Relaxed structures: Pb4STe3

In Pb4STe3, every Pb atom was replaced by Zn, Ge, Cd or Sn. Each began in the structure of Pb4STe3, and the atoms and the lattice relaxed within its symmetry.

Pb4STe3 (C2/m), relaxed in r2SCAN+rVV10:
{"group": "C2/m", "cell": {"a": 14.891, "b": 4.494, "c": 7.759, "beta": 99.89}, "sites": [["Pb", "4i", 0.1146, 0.5, 0.3899], ["Pb", "4i", 0.1224, 0, 0.8547], ["S", "2c", 0, 0, 0.5], ["Te", "2b", 0, 0.5, 0], ["Te", "4i", 0.2399, 0, 0.2476]]}

Zn4STe3 (C2/m), unstable to distortion according to a learned potential, relaxed in PBEsol:
{"group": "C2/m", "cell": {"a": 13.156, "b": 3.869, "c": 6.727, "beta": 100.25}, "sites": [["S", "2c", 0, 0, 0.5], ["Te", "2b", 0, 0.5, 0], ["Te", "4i", 0.2481, 0.5, 0.741], ["Zn", "4i", 0.1086, 0.5, 0.3955], ["Zn", "4i", 0.1209, 0, 0.8426]]}

Ge4STe3 (C2/m), unstable to distortion according to a learned potential, relaxed in PBEsol:
{"group": "C2/m", "cell": {"a": 13.511, "b": 4.086, "c": 7.038, "beta": 99.73}, "sites": [["Ge", "4i", 0.114, 0.5, 0.3903], ["Ge", "4i", 0.122, 0, 0.8552], ["S", "2c", 0, 0, 0.5], ["Te", "2b", 0, 0.5, 0], ["Te", "4i", 0.2398, 0, 0.2483]]}

Cd4STe3 (C2/m), unstable to distortion according to a learned potential, relaxed in PBEsol:
{"group": "C2/m", "cell": {"a": 13.854, "b": 4.113, "c": 7.189, "beta": 100.3}, "sites": [["Cd", "4i", 0.1117, 0.5, 0.3923], ["Cd", "4i", 0.1228, 0, 0.8507], ["S", "2c", 0, 0, 0.5], ["Te", "2b", 0, 0.5, 0], ["Te", "4i", 0.2493, 0, 0.2573]]}

Sn4STe3 (C2/m), relaxed in r2SCAN+rVV10:
{"group": "C2/m", "cell": {"a": 14.533, "b": 4.39, "c": 7.537, "beta": 99.6}, "sites": [["S", "2c", 0, 0, 0.5], ["Sn", "4i", 0.1137, 0.5, 0.3897], ["Sn", "4i", 0.123, 0, 0.8563], ["Te", "2b", 0, 0.5, 0], ["Te", "4i", 0.239, 0, 0.2476]]}

Sn4STe3 (C2/m), held on the lattice of Pb4STe3, relaxed in r2SCAN:
{"group": "C2/m", "cell": {"a": 14.991, "b": 4.522, "c": 7.816, "beta": 99.92}, "sites": [["S", "2c", 0, 0, 0.5], ["Sn", "4i", 0.113, 0.5, 0.3872], ["Sn", "4i", 0.1245, 0, 0.8614], ["Te", "2b", 0, 0.5, 0], ["Te", "4i", 0.2407, 0, 0.2482]]}

Sn4STe3 (C2/m), held on the lattice of Pb4STe3, relaxed in PBEsol:
{"group": "C2/m", "cell": {"a": 14.781, "b": 4.46, "c": 7.707, "beta": 99.93}, "sites": [["S", "2c", 0, 0, 0.5], ["Sn", "4i", 0.1138, 0.5, 0.3893], ["Sn", "4i", 0.1227, 0, 0.8564], ["Te", "2b", 0, 0.5, 0], ["Te", "4i", 0.24, 0, 0.2479]]}
